Relaxed structures: Te

The outermost plane of Te on both faces of a (10-11) film of Te was replaced by S or Se. The film has 14 atoms in its cell. They relaxed, at the in-plane lattice that an earlier step gave it.

A (10-11) film of Te, about 15 Å thick, relaxed in PBEsol (VASP):
14
Lattice="4.2966 0 0 -2.1483 7.018 0 0 0 28.5249" pbc="T T F"
Te 2.792 1.25 6.598
Te 2.786 0.64 9.185
Te -1.275 5.43 9.463
Te 0.618 3.204 9.717
Te 0.628 2.787 12.522
Te 3.034 0.53 12.68
Te -1.524 5.312 12.834
Te 2.772 4.825 15.691
Te 0.885 2.589 15.845
Te 2.776 0.332 16.003
Te 0.618 6.933 18.808
Te -1.275 4.707 19.062
Te 0.638 2.479 19.339
Te 0.644 1.869 21.927

A (10-11) film of Te, about 15 Å thick, with S for the outermost Te, relaxed in PBEsol (VASP):
14
Lattice="4.2966 0 0 -2.1483 7.018 0 0 0 28.3072" pbc="T T F"
S 2.834 0.98 6.71
Te 2.828 0.636 8.933
Te -1.348 5.475 9.381
Te 0.633 3.161 9.626
Te 0.638 2.766 12.4
Te 2.991 0.501 12.565
Te -1.518 5.307 12.716
Te 2.779 4.83 15.592
Te 0.843 2.618 15.743
Te 2.786 0.353 15.907
Te 0.633 6.975 18.681
Te -1.348 4.662 18.926
Te 0.68 2.483 19.374
S 0.686 2.139 21.598

A (10-11) film of Te, about 15 Å thick, with Se for the outermost Te, relaxed in PBEsol (VASP):
14
Lattice="4.2966 0 0 -2.1483 7.018 0 0 0 28.3072" pbc="T T F"
Se 2.835 1.064 6.611
Te 2.821 0.654 8.981
Te -1.298 5.467 9.377
Te 0.615 3.204 9.635
Te 0.619 2.785 12.418
Te 3.003 0.519 12.564
Te -1.537 5.314 12.721
Te 2.76 4.823 15.586
Te 0.855 2.6 15.743
Te 2.767 0.334 15.89
Te 0.615 6.933 18.672
Te -1.298 4.67 18.93
Te 0.672 2.465 19.326
Se 0.687 2.055 21.696
